Relaxed structures: Zn2SnGeO6

In Zn2SnGeO6, every Zn atom was replaced by Mg, Cu or Cd. Each began in the structure of Zn2SnGeO6, and the atoms and the lattice relaxed within its symmetry.

Cd2SnGeO6 (R3), relaxed in PBEsol (GPAW):
{"group": "R3", "cell": {"a": 5.405, "c": 13.449}, "sites": [["Cd", "3a", 0, 0, 0.2357], ["Cd", "3a", 0, 0, 0.7364], ["Ge", "3a", 0, 0, 0.9998], ["O", "9b", 0.0233, 0.6122, 0.7534], ["O", "9b", 0.0709, 0.3407, 0.5914], ["Sn", "3a", 0, 0, 0.499]]}
